Relaxed structures: InAl4P2As3

In InAl4P2As3, one In atom in 5 was replaced by Ti, Zn or Cd. All runs used one cell of 50 atoms, in which the atoms and the lattice relaxed.

InAl4P2As3 (I-4m2), relaxed in r2SCAN+rVV10:
{"group": "I-4m2", "cell": {"a": 4.002, "c": 28.378}, "sites": [["Al", "4e", 0, 0, 0.2002], ["Al", "4e", 0, 0, 0.3931], ["As", "2c", 0, 0.5, 0.25], ["As", "4f", 0, 0.5, 0.0579], ["In", "2a", 0, 0, 0], ["P", "4f", 0, 0.5, 0.6536]]}

InAl4P2As3 (I-4m2), relaxed in r2SCAN0:
{"group": "I-4m2", "cell": {"a": 3.997, "c": 28.313}, "sites": [["Al", "4e", 0, 0, 0.2002], ["Al", "4e", 0, 0, 0.3932], ["As", "2c", 0, 0.5, 0.25], ["As", "4f", 0, 0.5, 0.0577], ["In", "2a", 0, 0, 0], ["P", "4f", 0, 0.5, 0.6535]]}

Ti substituting for In in InAl4P2As3 (I-4m2), 1 in 5, spin-polarized, relaxed in r2SCAN:
{"group": "I-4", "cell": {"a": 8.919, "c": 28.627}, "sites": [["Al", "4e", 0, 0, 0.1998], ["Al", "4e", 0, 0, 0.3937], ["Al", "8g", 0.0996, 0.7004, 0.7004], ["Al", "8g", 0.0998, 0.7007, 0.2997], ["Al", "8g", 0.0998, 0.6988, 0.1072], ["Al", "8g", 0.1001, 0.6992, 0.8928], ["As", "2d", 0, 0.5, 0.75], ["As", "4f", 0, 0.5, 0.5576], ["As", "8g", 0.0938, 0.1872, 0.0583], ["As", "8g", 0.0947, 0.2036, 0.4427], ["As", "8g", 0.1, 0.1996, 0.2497], ["In", "8g", 0.1107, 0.6976, 0.5001], ["P", "4f", 0, 0.5, 0.1541], ["P", "8g", 0.0995, 0.1993, 0.6535], ["P", "8g", 0.1009, 0.2011, 0.8463], ["Ti", "2a", 0, 0, 0]]}

Ti substituting for In in InAl4P2As3 (I-4m2), 1 in 5, spin-polarized, relaxed in PBEsol:
{"group": "I-4", "cell": {"a": 8.895, "c": 28.595}, "sites": [["Al", "4e", 0, 0, 0.1995], ["Al", "4e", 0, 0, 0.3939], ["Al", "8g", 0.0995, 0.7005, 0.7003], ["Al", "8g", 0.0996, 0.701, 0.2997], ["Al", "8g", 0.0999, 0.6982, 0.1073], ["Al", "8g", 0.1001, 0.6988, 0.8927], ["As", "2d", 0, 0.5, 0.75], ["As", "4f", 0, 0.5, 0.5573], ["As", "8g", 0.0924, 0.1843, 0.0583], ["As", "8g", 0.0928, 0.2048, 0.4432], ["As", "8g", 0.1002, 0.1994, 0.2496], ["In", "8g", 0.114, 0.6971, 0.5003], ["P", "4f", 0, 0.5, 0.1542], ["P", "8g", 0.0993, 0.199, 0.6534], ["P", "8g", 0.1012, 0.2014, 0.8465], ["Ti", "2a", 0, 0, 0]]}

Ti substituting for In in InAl4P2As3 (I-4m2), 1 in 5, spin-polarized, relaxed in r2SCAN+rVV10:
{"group": "I-4", "cell": {"a": 8.896, "c": 28.566}, "sites": [["Al", "4e", 0, 0, 0.1997], ["Al", "4e", 0, 0, 0.3938], ["Al", "8g", 0.0996, 0.7005, 0.7004], ["Al", "8g", 0.0997, 0.7007, 0.2997], ["Al", "8g", 0.0998, 0.6986, 0.1072], ["Al", "8g", 0.1001, 0.6991, 0.8928], ["As", "2d", 0, 0.5, 0.75], ["As", "4f", 0, 0.5, 0.5575], ["As", "8g", 0.0937, 0.187, 0.0584], ["As", "8g", 0.0944, 0.2038, 0.4429], ["As", "8g", 0.1, 0.1996, 0.2497], ["In", "8g", 0.1113, 0.6975, 0.5001], ["P", "4f", 0, 0.5, 0.1541], ["P", "8g", 0.0994, 0.1992, 0.6534], ["P", "8g", 0.101, 0.2012, 0.8464], ["Ti", "2a", 0, 0, 0]]}

Ti substituting for In in InAl4P2As3 (I-4m2), 1 in 5, spin-polarized, relaxed in r2SCAN0:
{"group": "I-4", "cell": {"a": 8.89, "c": 28.487}, "sites": [["Al", "4e", 0, 0, 0.1998], ["Al", "4e", 0, 0, 0.3939], ["Al", "8g", 0.0996, 0.7005, 0.7004], ["Al", "8g", 0.0998, 0.7006, 0.2997], ["Al", "8g", 0.1, 0.6988, 0.1071], ["Al", "8g", 0.1, 0.699, 0.8929], ["As", "2d", 0, 0.5, 0.75], ["As", "4f", 0, 0.5, 0.5573], ["As", "8g", 0.0947, 0.189, 0.0584], ["As", "8g", 0.0955, 0.2032, 0.443], ["As", "8g", 0.1, 0.1996, 0.2497], ["In", "8g", 0.1095, 0.6978, 0.5], ["P", "4f", 0, 0.5, 0.154], ["P", "8g", 0.0994, 0.1993, 0.6534], ["P", "8g", 0.1008, 0.2012, 0.8464], ["Ti", "2a", 0, 0, 0]]}

Ti substituting for In in InAl4P2As3 (I-4m2), 1 in 5, spin-polarized, relaxed in HSE06:
{"group": "I-4", "cell": {"a": 8.923, "c": 28.619}, "sites": [["Al", "4e", 0, 0, 0.1997], ["Al", "4e", 0, 0, 0.3937], ["Al", "8g", 0.0996, 0.7005, 0.7003], ["Al", "8g", 0.0998, 0.7006, 0.2997], ["Al", "8g", 0.1, 0.699, 0.8927], ["Al", "8g", 0.1, 0.6988, 0.1073], ["As", "2d", 0, 0.5, 0.75], ["As", "4f", 0, 0.5, 0.5575], ["As", "8g", 0.0941, 0.1877, 0.0585], ["As", "8g", 0.095, 0.2035, 0.4429], ["As", "8g", 0.1, 0.1996, 0.2497], ["In", "8g", 0.1105, 0.6976, 0.5], ["P", "4f", 0, 0.5, 0.1541], ["P", "8g", 0.0994, 0.1993, 0.6535], ["P", "8g", 0.1009, 0.2012, 0.8463], ["Ti", "2a", 0, 0, 0]]}

Zn substituting for In in InAl4P2As3 (I-4m2), 1 in 5, spin-polarized, relaxed in r2SCAN:
{"group": "I-4", "cell": {"a": 8.913, "c": 28.543}, "sites": [["Al", "4e", 0, 0, 0.2001], ["Al", "4e", 0, 0, 0.3932], ["Al", "8g", 0.0975, 0.7019, 0.1063], ["Al", "8g", 0.0994, 0.6998, 0.3], ["Al", "8g", 0.0996, 0.7, 0.7], ["Al", "8g", 0.1005, 0.7031, 0.8938], ["As", "2d", 0, 0.5, 0.75], ["As", "4f", 0, 0.5, 0.5578], ["As", "8g", 0.0933, 0.1864, 0.0558], ["As", "8g", 0.0984, 0.2015, 0.4423], ["As", "8g", 0.1002, 0.2, 0.25], ["In", "8g", 0.107, 0.6975, 0.4993], ["P", "4f", 0, 0.5, 0.1531], ["P", "8g", 0.1002, 0.2003, 0.8465], ["P", "8g", 0.1008, 0.2003, 0.6532], ["Zn", "2a", 0, 0, 0]]}

Zn substituting for In in InAl4P2As3 (I-4m2), 1 in 5, spin-polarized, relaxed in PBEsol:
{"group": "I-4", "cell": {"a": 8.899, "c": 28.484}, "sites": [["Al", "4e", 0, 0, 0.1999], ["Al", "4e", 0, 0, 0.3932], ["Al", "8g", 0.0972, 0.7021, 0.1063], ["Al", "8g", 0.0994, 0.6998, 0.3001], ["Al", "8g", 0.0995, 0.7, 0.6999], ["Al", "8g", 0.1007, 0.7032, 0.8939], ["As", "2d", 0, 0.5, 0.75], ["As", "4f", 0, 0.5, 0.5576], ["As", "8g", 0.0928, 0.1854, 0.0555], ["As", "8g", 0.0988, 0.2014, 0.4425], ["As", "8g", 0.1002, 0.2, 0.25], ["In", "8g", 0.107, 0.6973, 0.4991], ["P", "4f", 0, 0.5, 0.1529], ["P", "8g", 0.1002, 0.2004, 0.8466], ["P", "8g", 0.1009, 0.2003, 0.6531], ["Zn", "2a", 0, 0, 0]]}

Zn substituting for In in InAl4P2As3 (I-4m2), 1 in 5, spin-polarized, relaxed in r2SCAN+rVV10:
{"group": "I-4", "cell": {"a": 8.891, "c": 28.472}, "sites": [["Al", "4e", 0, 0, 0.2], ["Al", "4e", 0, 0, 0.3932], ["Al", "8g", 0.0974, 0.7019, 0.1062], ["Al", "8g", 0.0994, 0.6998, 0.3], ["Al", "8g", 0.0996, 0.7, 0.7], ["Al", "8g", 0.1005, 0.7031, 0.8939], ["As", "2d", 0, 0.5, 0.75], ["As", "4f", 0, 0.5, 0.5577], ["As", "8g", 0.0932, 0.1861, 0.0557], ["As", "8g", 0.0983, 0.2015, 0.4424], ["As", "8g", 0.1002, 0.2, 0.25], ["In", "8g", 0.1071, 0.6975, 0.4993], ["P", "4f", 0, 0.5, 0.153], ["P", "8g", 0.1002, 0.2003, 0.8465], ["P", "8g", 0.1008, 0.2003, 0.6532], ["Zn", "2a", 0, 0, 0]]}

Zn substituting for In in InAl4P2As3 (I-4m2), 1 in 5, spin-polarized, relaxed in r2SCAN0:
{"group": "I-4", "cell": {"a": 8.877, "c": 28.445}, "sites": [["Al", "4e", 0, 0, 0.2], ["Al", "4e", 0, 0, 0.3933], ["Al", "8g", 0.0976, 0.7016, 0.1063], ["Al", "8g", 0.0995, 0.7, 0.2999], ["Al", "8g", 0.0996, 0.7, 0.7001], ["Al", "8g", 0.1004, 0.7026, 0.8938], ["As", "2d", 0, 0.5, 0.75], ["As", "4f", 0, 0.5, 0.5576], ["As", "8g", 0.0938, 0.1872, 0.056], ["As", "8g", 0.0979, 0.2018, 0.4426], ["As", "8g", 0.1001, 0.2, 0.2499], ["In", "8g", 0.1073, 0.6976, 0.4995], ["P", "4f", 0, 0.5, 0.1531], ["P", "8g", 0.1003, 0.2004, 0.8465], ["P", "8g", 0.1006, 0.2002, 0.6532], ["Zn", "2a", 0, 0, 0]]}

Zn substituting for In in InAl4P2As3 (I-4m2), 1 in 5, spin-polarized, relaxed in HSE06:
{"group": "I-4", "cell": {"a": 8.915, "c": 28.568}, "sites": [["Al", "4e", 0, 0, 0.2], ["Al", "4e", 0, 0, 0.3931], ["Al", "8g", 0.0976, 0.7016, 0.1066], ["Al", "8g", 0.0995, 0.6999, 0.3], ["Al", "8g", 0.0996, 0.7, 0.7001], ["Al", "8g", 0.1005, 0.7027, 0.8935], ["As", "2d", 0, 0.5, 0.75], ["As", "4f", 0, 0.5, 0.5577], ["As", "8g", 0.0937, 0.1871, 0.0562], ["As", "8g", 0.0983, 0.2017, 0.4424], ["As", "8g", 0.1001, 0.2, 0.2499], ["In", "8g", 0.1071, 0.6975, 0.4994], ["P", "4f", 0, 0.5, 0.1532], ["P", "8g", 0.1003, 0.2004, 0.8464], ["P", "8g", 0.1006, 0.2002, 0.6533], ["Zn", "2a", 0, 0, 0]]}

Cd substituting for In in InAl4P2As3 (I-4m2), 1 in 5, spin-polarized, relaxed in r2SCAN:
{"group": "I-4", "cell": {"a": 8.933, "c": 28.673}, "sites": [["Al", "4e", 0, 0, 0.2], ["Al", "4e", 0, 0, 0.3931], ["Al", "8g", 0.0988, 0.6995, 0.1075], ["Al", "8g", 0.1, 0.7004, 0.2995], ["Al", "8g", 0.1003, 0.7002, 0.7005], ["Al", "8g", 0.1011, 0.7, 0.8926], ["As", "2d", 0, 0.5, 0.75], ["As", "4f", 0, 0.5, 0.5579], ["As", "8g", 0.0987, 0.1973, 0.0591], ["As", "8g", 0.0996, 0.2011, 0.4422], ["As", "8g", 0.0999, 0.1997, 0.2498], ["Cd", "2a", 0, 0, 0], ["In", "8g", 0.1046, 0.6981, 0.4995], ["P", "4f", 0, 0.5, 0.1544], ["P", "8g", 0.099, 0.1995, 0.6539], ["P", "8g", 0.1002, 0.2007, 0.8462]]}

Cd substituting for In in InAl4P2As3 (I-4m2), 1 in 5, spin-polarized, relaxed in PBEsol:
{"group": "I-4", "cell": {"a": 8.917, "c": 28.62}, "sites": [["Al", "4e", 0, 0, 0.1998], ["Al", "4e", 0, 0, 0.3931], ["Al", "8g", 0.0987, 0.6995, 0.1075], ["Al", "8g", 0.1001, 0.7004, 0.2997], ["Al", "8g", 0.1003, 0.7003, 0.7004], ["Al", "8g", 0.1012, 0.7, 0.8927], ["As", "2d", 0, 0.5, 0.75], ["As", "4f", 0, 0.5, 0.5577], ["As", "8g", 0.0982, 0.1963, 0.0588], ["As", "8g", 0.0999, 0.2011, 0.4424], ["As", "8g", 0.0999, 0.1997, 0.2498], ["Cd", "2a", 0, 0, 0], ["In", "8g", 0.1047, 0.6979, 0.4993], ["P", "4f", 0, 0.5, 0.1543], ["P", "8g", 0.099, 0.1994, 0.6538], ["P", "8g", 0.1002, 0.2008, 0.8463]]}

Cd substituting for In in InAl4P2As3 (I-4m2), 1 in 5, spin-polarized, relaxed in r2SCAN+rVV10:
{"group": "I-4", "cell": {"a": 8.91, "c": 28.605}, "sites": [["Al", "4e", 0, 0, 0.1999], ["Al", "4e", 0, 0, 0.3932], ["Al", "8g", 0.0989, 0.6994, 0.1075], ["Al", "8g", 0.1, 0.7004, 0.2996], ["Al", "8g", 0.1003, 0.7003, 0.7005], ["Al", "8g", 0.1011, 0.6999, 0.8927], ["As", "2d", 0, 0.5, 0.75], ["As", "4f", 0, 0.5, 0.5578], ["As", "8g", 0.0986, 0.1971, 0.059], ["As", "8g", 0.0995, 0.2011, 0.4423], ["As", "8g", 0.0999, 0.1997, 0.2498], ["Cd", "2a", 0, 0, 0], ["In", "8g", 0.1048, 0.698, 0.4995], ["P", "4f", 0, 0.5, 0.1543], ["P", "8g", 0.099, 0.1994, 0.6539], ["P", "8g", 0.1002, 0.2008, 0.8463]]}

Cd substituting for In in InAl4P2As3 (I-4m2), 1 in 5, spin-polarized, relaxed in r2SCAN0:
{"group": "I-4", "cell": {"a": 8.899, "c": 28.543}, "sites": [["Al", "4e", 0, 0, 0.2], ["Al", "4e", 0, 0, 0.3933], ["Al", "8g", 0.0991, 0.6993, 0.1074], ["Al", "8g", 0.1001, 0.7005, 0.2995], ["Al", "8g", 0.1003, 0.7003, 0.7005], ["Al", "8g", 0.1009, 0.6997, 0.8927], ["As", "2d", 0, 0.5, 0.75], ["As", "4f", 0, 0.5, 0.5576], ["As", "8g", 0.099, 0.1978, 0.0591], ["As", "8g", 0.0991, 0.2013, 0.4424], ["As", "8g", 0.0999, 0.1997, 0.2498], ["Cd", "2a", 0, 0, 0], ["In", "8g", 0.1048, 0.6982, 0.4996], ["P", "4f", 0, 0.5, 0.1543], ["P", "8g", 0.0989, 0.1994, 0.6538], ["P", "8g", 0.1003, 0.2008, 0.8463]]}

Cd substituting for In in InAl4P2As3 (I-4m2), 1 in 5, spin-polarized, relaxed in HSE06:
{"group": "I-4", "cell": {"a": 8.936, "c": 28.67}, "sites": [["Al", "4e", 0, 0, 0.1999], ["Al", "4e", 0, 0, 0.393], ["Al", "8g", 0.099, 0.6993, 0.1077], ["Al", "8g", 0.1001, 0.7005, 0.2996], ["Al", "8g", 0.1003, 0.7003, 0.7005], ["Al", "8g", 0.101, 0.6997, 0.8925], ["As", "2d", 0, 0.5, 0.75], ["As", "4f", 0, 0.5, 0.5579], ["As", "8g", 0.0989, 0.1974, 0.0592], ["As", "8g", 0.0992, 0.2013, 0.4422], ["As", "8g", 0.0999, 0.1997, 0.2498], ["Cd", "2a", 0, 0, 0], ["In", "8g", 0.1048, 0.6981, 0.4996], ["P", "4f", 0, 0.5, 0.1544], ["P", "8g", 0.0989, 0.1994, 0.6539], ["P", "8g", 0.1003, 0.2008, 0.8462]]}
